Crystal record: InGaScP3 (P63mc)

This crystal was derived from InGaAlN3 (P63mc; itself made from GaN by substitution) by replacing N by P, then replacing Al by Sc.

r2SCAN: meta-GGA DFT (our DFT code), gave the structure
HSE06: hybrid DFT (our DFT code), at the r2SCAN geometry
PBEsol: plane-wave DFT (our DFT code), relaxed for itself

Computing times, on virtual CPUs of a shared Intel Xeon server
Method | k-points | One run
r2SCAN (our DFT code) | 8×8×2 | 3.5 min on 1 CPU
PBEsol (our DFT code) | 8×8×2 | 3.2 min on 1 CPU
r2SCAN+rVV10 (our DFT code) | 8×8×2 | 3.2 min on 1 CPU
HSE12 (our DFT code) | 5×5×1 | 4.4 min on 1 CPU
HSE06 (our DFT code) | 4×4×1 | 4.2 min on 1 CPU
One run is the wall time to compute the 12-atom cell from scratch, at fixed geometry with those k-points, plus any analysis of its bands, orbitals and charges, which differs between methods. Semilocal runs correct the energies, forces and stresses of HSE06 (our DFT code) for a coarse k-mesh, and a single run's time leaves them out.

The formation energy's elemental references include orthorhombic P. The HSE06 k-mesh is coarse, which can put its gap about 0.05 eV off.

data_InGaScP3
_symmetry_space_group_name_H-M 'P63mc'
_symmetry_Int_Tables_number 186
_cell_length_a 4.065
_cell_length_b 4.065
_cell_length_c 20.215
_cell_angle_alpha 90
_cell_angle_beta 90
_cell_angle_gamma 120
loop_
_atom_site_label
_atom_site_fract_x
_atom_site_fract_y
_atom_site_fract_z
P1 0.6667 0.3333 0.2857
P2 0.3333 0.6667 0.1314
P3 0.3333 0.6667 0.4568
Sc1 0.3333 0.6667 0.0026
Ga1 0.6667 0.3333 0.1679
In1 0.3333 0.6667 0.3306

Sc has 4 P at 2.52 to 2.60 Å; In has 4 P at 2.52 to 2.55 Å; Ga has 4 P at 2.38 to 2.46 Å.

Property | r2SCAN | HSE06 | PBEsol
Band gap (eV) | 1.22 | 1.64 | 0.88
Formation energy (eV/atom) | −0.627 | n/a | −0.453
Volume per atom (Å³) | 24.11 | n/a | 23.71
Bulk modulus (GPa) | n/a | n/a | 70
Harmonic-mean electron mass (m_e) | 0.553 | 0.495 | n/a
Harmonic-mean hole mass (m_e) | 0.38 | 0.37 | 0.35

In r2SCAN the valence edge is mainly P p. GAM in the program VASP disagrees on the formation energy, giving −0.278 eV/atom.

At 0 K, r2SCAN finds no imaginary vibration at the zone centre.